Relaxed structures: MgHgSn2As3P

In MgHgSn2As3P, every Sn atom was replaced by Si, Ge or Pb. Each began in the structure of MgHgSn2As3P, and the atoms and the lattice relaxed within its symmetry.

MgHgSn2As3P (P1), relaxed in HISS (our DFT code):
8
Lattice="-3.0408 3.0262 -5.8886 2.9837 -3.0175 -5.8925 -2.968 -3.0296 5.8905" pbc="T T T"
As -1.527 -1.501 -7.353
P -1.539 1.449 -4.428
Hg -0.074 -3.061 -3.008
Sn -2.998 0.032 -2.949
As -1.51 -1.477 -1.455
Sn -3.015 -2.995 0.011
Mg -5.95 -0.039 0.056
As -1.468 -4.499 1.456

MgHgSn2As3P (P1), relaxed in LDA (SIESTA):
8
Lattice="-3.0285 3.037 -5.9144 2.9713 -3.0205 -5.914 -2.9487 -3.0337 5.916" pbc="T T T"
As -1.562 -1.481 -7.39
Mg -2.928 -3.045 -5.841
P -1.534 1.468 -4.445
Hg -0.093 -3.067 -3.039
Sn -2.989 0.033 -2.947
As -1.45 -1.469 -1.459
Sn -2.986 -2.994 0.006
As -1.459 -4.539 1.467

MgHgSi2As3P (P1), relaxed in PBEsol (our DFT code):
8
Lattice="-2.9507 2.9354 -5.3794 2.8665 -2.9209 -5.3655 -2.843 -2.9305 5.3667" pbc="T T T"
As -1.304 -1.448 -6.709
Si -0.072 0.037 -5.355
P -1.491 1.212 -4.044
Hg -0.073 -2.959 -2.745
Si -2.891 0.04 -2.708
As -1.654 -1.414 -1.319
Mg -5.733 -0.045 0.052
As -1.399 -4.16 1.307

MgHgSi2As3P (P1), relaxed in HSE06 (our DFT code):
8
Lattice="-2.9574 2.9358 -5.3941 2.8732 -2.9247 -5.3822 -2.8544 -2.9356 5.3815" pbc="T T T"
As -1.292 -1.463 -6.721
Si -0.073 0.037 -5.369
P -1.501 1.211 -4.061
Hg -0.066 -2.969 -2.74
Si -2.898 0.036 -2.722
As -1.672 -1.419 -1.325
Mg -5.761 -0.046 0.042
As -1.407 -4.156 1.311

MgHgSi2As3P (P1), relaxed in HISS (our DFT code):
8
Lattice="-2.9409 2.9189 -5.3725 2.8591 -2.9078 -5.3616 -2.8406 -2.9189 5.361" pbc="T T T"
As -1.279 -1.453 -6.696
Si -0.072 0.037 -5.348
P -1.49 1.204 -4.043
Hg -0.061 -2.952 -2.727
Si -2.882 0.035 -2.711
As -1.668 -1.415 -1.323
Mg -5.735 -0.045 0.04
As -1.403 -4.129 1.309

MgHgSi2As3P (P1), relaxed in LDA (SIESTA):
8
Lattice="-2.94 2.9249 -5.3739 2.8534 -2.9106 -5.3587 -2.8296 -2.9196 5.3598" pbc="T T T"
As -1.307 -1.443 -6.699
P -1.489 1.218 -4.042
Hg -0.072 -2.956 -2.744
Si -2.877 0.04 -2.705
As -1.635 -1.41 -1.32
Si -2.903 -2.879 0.012
Mg -5.713 -0.04 0.049
As -1.395 -4.152 1.309

MgHgGe2As3P (P1), relaxed in PBEsol (our DFT code):
8
Lattice="-2.9773 2.97 -5.559 2.8995 -2.9556 -5.5486 -2.8739 -2.9631 5.5497" pbc="T T T"
As -1.386 -1.456 -6.941
P -1.505 1.29 -4.177
Hg -0.083 -2.994 -2.851
Ge -2.922 0.039 -2.785
As -1.589 -1.433 -1.366
Ge -2.937 -2.926 0.009
Mg -5.78 -0.038 0.062
As -1.417 -4.278 1.362

MgHgGe2As3P (P1), relaxed in HSE06 (our DFT code):
8
Lattice="-2.986 2.9689 -5.5712 2.9088 -2.9588 -5.5634 -2.8893 -2.9683 5.5623" pbc="T T T"
As -1.372 -1.474 -6.949
P -1.515 1.29 -4.193
Hg -0.073 -3.004 -2.841
Ge -2.93 0.036 -2.801
As -1.614 -1.439 -1.371
Ge -2.954 -2.931 0.01
Mg -5.818 -0.042 0.05
As -1.426 -4.273 1.364

MgHgGe2As3P (P1), relaxed in HISS (our DFT code):
8
Lattice="-2.968 2.9502 -5.5342 2.8927 -2.94 -5.5272 -2.8735 -2.9497 5.5262" pbc="T T T"
As -1.355 -1.464 -6.904
P -1.503 1.278 -4.163
Hg -0.068 -2.985 -2.819
Ge -2.913 0.035 -2.783
As -1.613 -1.434 -1.365
Ge -2.938 -2.913 0.011
Mg -5.788 -0.041 0.047
As -1.421 -4.238 1.357

MgHgGe2As3P (P1), relaxed in LDA (SIESTA):
8
Lattice="-2.9662 2.9656 -5.5669 2.8869 -2.9497 -5.5547 -2.8597 -2.9572 5.5566" pbc="T T T"
As -1.397 -1.454 -6.947
P -1.5 1.303 -4.182
Hg -0.076 -2.99 -2.856
Ge -2.908 0.041 -2.788
As -1.567 -1.432 -1.37
Ge -2.927 -2.918 0.008
Mg -5.759 -0.037 0.063
As -1.409 -4.278 1.363

MgHgPb2As3P (P1), relaxed in PBEsol (our DFT code):
8
Lattice="-3.0785 3.0798 -6.1115 3.0142 -3.0677 -6.1103 -2.9937 -3.0789 6.11" pbc="T T T"
As -1.665 -1.493 -7.639
Mg -2.97 -3.094 -6.036
As 1.504 -1.602 -4.587
Hg -0.114 -3.116 -3.144
Pb -3.048 0.029 -3.04
As -1.395 -1.492 -1.518
Pb -3.022 -3.043 -0.004
P -4.549 -1.528 1.52

MgHgPb2As3P (P1), relaxed in HSE06 (our DFT code):
8
Lattice="-3.0926 3.0862 -6.1058 3.0312 -3.0781 -6.1084 -3.0146 -3.0891 6.106" pbc="T T T"
As -1.642 -1.518 -7.625
Mg -3.003 -3.113 -6.042
As 1.52 -1.581 -4.59
P -1.567 1.548 -4.591
Hg -0.097 -3.129 -3.134
Pb -3.057 0.029 -3.046
As -1.437 -1.501 -1.514
Pb -3.05 -3.054 0.001

MgHgPb2As3P (P1), relaxed in HISS (our DFT code):
8
Lattice="-3.0633 3.0641 -6.0403 3.0322 -3.0541 -6.0569 -3.0108 -3.0621 6.0554" pbc="T T T"
As -1.597 -1.51 -7.554
Mg -2.973 -3.075 -5.976
As 1.52 -1.559 -4.55
P -1.55 1.526 -4.542
Hg -0.081 -3.1 -3.103
Pb -3.028 0.031 -3.009
As -1.437 -1.496 -1.493
Pb -3.037 -3.021 0.011

MgHgPb2As3P (P1), relaxed in LDA (SIESTA):
8
Lattice="-3.0573 3.0776 -6.1034 2.9994 -3.0587 -6.1019 -2.9745 -3.0722 6.1049" pbc="T T T"
As -1.662 -1.481 -7.63
Mg -2.935 -3.074 -6.017
As 1.495 -1.608 -4.583
P -1.548 1.549 -4.584
Hg -0.116 -3.109 -3.141
Pb -3.031 0.029 -3.03
As -1.367 -1.479 -1.514
Pb -2.995 -3.03 -0.005

MgHgPb2As3P (P1), held on the lattice of MgHgSn2As3P, relaxed in r2SCAN (our DFT code):
8
Lattice="-3.0584 3.0448 -5.932 3.0013 -3.0383 -5.9371 -2.9855 -3.0484 5.934" pbc="T T T"
As -1.645 -1.474 -7.415
Mg -2.933 -3.058 -5.865
As 1.514 -1.609 -4.461
P -1.556 1.509 -4.471
Hg -0.149 -3.079 -3.059
Pb -3.047 0.02 -2.948
As -1.393 -1.449 -1.452
Pb -2.99 -3.024 -0.004

MgHgPb2As3P (P1), held on the lattice of MgHgSn2As3P, relaxed in PBEsol (our DFT code):
8
Lattice="-3.0475 3.0427 -5.9213 2.9869 -3.029 -5.9208 -2.9667 -3.0418 5.9213" pbc="T T T"
As -1.657 -1.419 -7.421
Mg -2.856 -3.036 -5.839
P -1.544 1.47 -4.456
As 1.499 -1.647 -4.446
Hg -0.208 -3.052 -3.06
Pb -3.064 0.014 -2.935
As -1.368 -1.412 -1.439
Pb -2.941 -3.024 -0.008

MgHgPb2As3P (P1), held on the lattice of MgHgSn2As3P, relaxed in HSE06 (our DFT code):
8
Lattice="-3.0582 3.0429 -5.9256 2.9984 -3.0367 -5.9296 -2.9835 -3.0473 5.9263" pbc="T T T"
As -1.635 -1.49 -7.402
Mg -2.954 -3.066 -5.857
As 1.509 -1.578 -4.459
P -1.557 1.512 -4.46
Hg -0.115 -3.081 -3.057
Pb -3.034 0.024 -2.947
As -1.409 -1.467 -1.458
Pb -3.008 -3.016 -0.003

MgHgPb2As3P (P1), held on the lattice of MgHgSn2As3P, relaxed in HISS (our DFT code):
8
Lattice="-3.0421 3.0234 -5.8862 2.982 -3.018 -5.8902 -2.9684 -3.029 5.8865" pbc="T T T"
As -1.608 -1.488 -7.352
Mg -2.949 -3.049 -5.824
As 1.499 -1.554 -4.432
P -1.545 1.5 -4.43
Hg -0.106 -3.063 -3.025
Pb -3.016 0.024 -2.935
As -1.421 -1.465 -1.449
Pb -2.999 -2.996 0

MgHgPb2As3P (P1), held on the lattice of MgHgSn2As3P, relaxed in LDA (SIESTA):
8
Lattice="-3.0293 3.0373 -5.9137 2.9716 -3.0194 -5.9124 -2.949 -3.0339 5.9151" pbc="T T T"
As -1.657 -1.389 -7.414
Mg -2.8 -3.013 -5.82
P -1.543 1.446 -4.451
As 1.489 -1.672 -4.445
Hg -0.236 -3.043 -3.06
Pb -3.069 0.008 -2.924
As -1.341 -1.381 -1.433
Pb -2.899 -3.012 -0.01
